Tetragonal LaHfPd2 from first principles

LaHfPd2 was modelled from LaScPd2 (P4/mmm) by replacing Sc by Hf.

Method
Our DFT code relaxed the cell in r2SCAN, with our DFT code's soft PAW datasets, plane waves to 500 eV, Gaussian smearing of 0.1 eV. A copy was also relaxed with PBEsol (our DFT code).

Computing times, on virtual CPUs of a shared Intel Xeon server
Method | k-points | One run
r2SCAN (our DFT code) | 10×10×5 | 76 s on 1 CPU
r2SCAN (VASP) | 10×10×5 | not given
PBEsol (our DFT code) | 10×10×5 | 55 s on 1 CPU
r2SCAN+SOC (our DFT code) | 10×10×5 | 2.3 min on 1 CPU
HSE06 (our DFT code) | 8×8×4 | 2.6 min on 2 CPUs
PBEsol+DMFT (w2dynamics) | 14×14×6 | not given
One run is the wall time to compute the 4-atom cell from scratch, at fixed geometry with those k-points, plus any analysis of its bands, orbitals and charges, which differs between methods. DMFT's k-points and times are for primitive cells, which can have fewer atoms, and one run covers its bands and all the iterations of its loop.

The plasma energy is the unscreened one, from the bands' slopes on the Fermi surface, which was sampled on a fine grid of its own, and not on the k-mesh. It is not the plasmon's energy, which is shifted by transitions between bands. Among metals that have been measured, Drude fits to optical data mostly come within 10% of such values for simple and noble metals. They are up to about 40% lower for transition metals and their compounds, and lower still for strongly correlated ones. The mean over directions is a root mean square. Spin-orbit coupling can matter with Hf: in tests on metals with 5d elements, it lowered the plasma energy by 5% typically and 17% at most. The product ρλ of resistivity and mean free path follows from the Fermi surface alone, which was sampled on a fine grid of its own, and not on the k-mesh. It assumes one mean free path λ for all electrons, and gives neither ρ nor λ by itself. The smaller it is, the less resistivity a thin film's or wire's surfaces add. As a guide to real films it is rough: among metals that have been measured, fits to resistivity against thickness match it for some, and are larger for most, at times tenfold. The mean over directions is a harmonic one, and can be far from the value in any one direction: here the values in the basal plane and along c differ by a factor of up to 1.7. Spin-orbit coupling can matter with Hf: in tests on W and Pt, it raised ρλ by 10 to 25%.

Structure
data_LaHfPd2
_symmetry_space_group_name_H-M 'P4/mmm'
_symmetry_Int_Tables_number 123
_cell_length_a 3.361
_cell_length_b 3.361
_cell_length_c 7.502
_cell_angle_alpha 90
_cell_angle_beta 90
_cell_angle_gamma 90
loop_
_atom_site_label
_atom_site_fract_x
_atom_site_fract_y
_atom_site_fract_z
Hf1 0 0 0.5
Pd1 0.5 0.5 0.3039
La1 0 0 0

Stability
At 0 K, PBEsol finds an imaginary vibration in a supercell of 128 atoms, which may only come from too few k-points.

Properties
Method | Formation energy (eV/atom) | Volume per atom (Å³) | Drude plasma energy (mean over directions), in eV | Resistivity times mean free path, ρλ (mean over directions), in 10⁻¹⁶ Ω m²
r2SCAN | −0.704 | 21.19 | 4.96 | 11.0
PBEsol | −0.672 | 20.53 | 5.07 | 9.8

It has no band gap in r2SCAN. It has none in HSE06 either. Dynamical mean-field theory (PBEsol+DMFT in w2dynamics; U = 5.1 eV and J = 0.7 eV on Pd d; no 4f states) describes the paramagnet at 600 K. Such results depend on U and J. The paramagnet is a Fermi liquid. It has a mass enhancement of 1.0 and no large unscreened d moment.